Crystal record: AlB7As8 (Imm2)

This crystal was built from AlB7N8 (Imm2; itself made from BN by substitution) by replacing N by As.

We optimised the atoms and lattice with plane-wave PBE+D3(BJ) in VASP, keeping the symmetry. For comparison we relaxed it with the machine-learned potential PET-MAD-S 1.6+D3(BJ).

Computing times, on virtual CPUs of a shared server
Method | k-points | One run
PBE+D3(BJ) (VASP) | 7×7×7 | 3.3 min on 4 CPUs
r2SCAN+rVV10 (VASP) | 7×7×7 | 7.6 min on 6 CPUs
PET-MAD-S 1.6+D3(BJ) | n/a | under 1 s on 1 CPU
One run is the wall time to compute the 16-atom cell from scratch, at fixed geometry with those k-points, plus any analysis of its bands, orbitals and charges, which differs between methods.

A machine-learned potential finds that this structure, once disturbed, distorts and gains at least 361 meV per atom. In PBE+D3(BJ), the conduction edge lies off the points of symmetry and was only roughly located, which at times puts the electron mass 10% or more off.

Property | PBE+D3(BJ) | PET-MAD-S 1.6+D3(BJ)
Band gap (eV) | 0.46 | n/a
Formation energy (eV/atom) | 0.548 | 0.372
Volume per atom (Å³) | 18.63 | 19.39
Harmonic-mean electron mass (m_e) | 0.200 | n/a

In PBE+D3(BJ) the gap is indirect; the valence edge is mainly As p; the conduction edge is mainly B p. The tight-binding model GFN1-xTB disagrees on the volume per atom, giving 16.00 Å³. r2SCAN+rVV10 in the program VASP disagrees on the harmonic-mean electron mass, giving 0.335 m_e.

At 0 K, PET-MAD-S 1.6+D3(BJ) finds it unstable, with imaginary vibration at the zone centre (down to 186i cm⁻¹). In PBE+D3(BJ) it is unstable against its elements.

The crystal is orthorhombic (Imm2). Its primitive cell in extended XYZ format, in Å:
16
Lattice="-3.4479 0 0 0 0 -6.0607 1.7239 -14.2654 -3.0304" pbc="T T T"
B 0 0 -0.052
B 0 -3.507 -1.979
B -1.724 -3.495 -5.012
B -1.724 -7.134 -3.031
B -1.724 -10.758 -5.009
B 0 -7.131 -6.061
B 0 -10.771 -8.043
As 0 0 -1.887
As -1.724 -3.576 -0.966
As -1.724 0 -5.338
As 0 -3.547 -3.996
As -1.724 -7.132 -5.046
As 0 -10.689 -3.996
As 0 -7.133 -2.016
As -1.724 -10.718 -7.026
Al -1.724 0 -3.172